Relaxed structures: Ni2MnSn

Biaxial strain was applied to Ni2MnSn in the (111) plane. Positive strain is tensile. The atoms and the rest of the lattice relaxed, so that the only stress is the imposed one.

Ni2MnSn (Fm-3m), -0.75% biaxial strain in the (111) plane, spin-polarized, relaxed in PBEsol (VASP):
{"group": "R-3m", "cell": {"a": 4.185, "c": 10.385}, "sites": [["Mn", "3a", 0, 0, 0], ["Ni", "6c", 0, 0, 0.2509], ["Sn", "3b", 0, 0, 0.5]]}

Ni2MnSn (Fm-3m), -1.5% biaxial strain in the (111) plane, spin-polarized, relaxed in PBEsol (VASP):
{"group": "R-3m", "cell": {"a": 4.153, "c": 10.45}, "sites": [["Mn", "3a", 0, 0, 0], ["Ni", "6c", 0, 0, 0.2521], ["Sn", "3b", 0, 0, 0.5]]}

Ni2MnSn (Fm-3m), -2.25% biaxial strain in the (111) plane, spin-polarized, relaxed in PBEsol (VASP):
{"group": "R-3m", "cell": {"a": 4.121, "c": 10.525}, "sites": [["Mn", "3a", 0, 0, 0], ["Ni", "6c", 0, 0, 0.2536], ["Sn", "3b", 0, 0, 0.5]]}

Ni2MnSn (Fm-3m), -2.25% biaxial strain in the (111) plane, other dimensions held, spin-polarized, relaxed in PBEsol (VASP):
{"group": "R-3m", "cell": {"a": 4.121, "c": 10.328}, "sites": [["Mn", "3a", 0, 0, 0], ["Ni", "6c", 0, 0, 0.2517], ["Sn", "3b", 0, 0, 0.5]]}
